Relaxed structures: Sn3SSe2

The S and Se atoms of Sn3SSe2 were arranged in different patterns on the sites that they share. All patterns used one cell of 12 atoms with 6 of these sites, and the atoms and the lattice relaxed.

Sn3SSe2 (Fmmm), relaxed in PBEsol (VASP):
{"group": "Fmmm", "cell": {"a": 5.889, "b": 5.891, "c": 17.669}, "sites": [["S", "4a", 0, 0, 0], ["Se", "8i", 0, 0, 0.333], ["Sn", "4b", 0, 0, 0.5], ["Sn", "8i", 0, 0, 0.1628]]}

Sn3SSe2 (Cmcm), unstable to distortion according to a learned potential, relaxed in PBEsol (VASP):
{"group": "Cmcm", "cell": {"a": 5.889, "b": 17.67, "c": 5.892}, "sites": [["S", "4c", 0, 0.0823, 0.75], ["Se", "4c", 0, 0.2486, 0.25], ["Se", "4c", 0, 0.4157, 0.75], ["Sn", "4c", 0, 0.0792, 0.25], ["Sn", "4c", 0, 0.2443, 0.75], ["Sn", "4c", 0, 0.4163, 0.25]]}
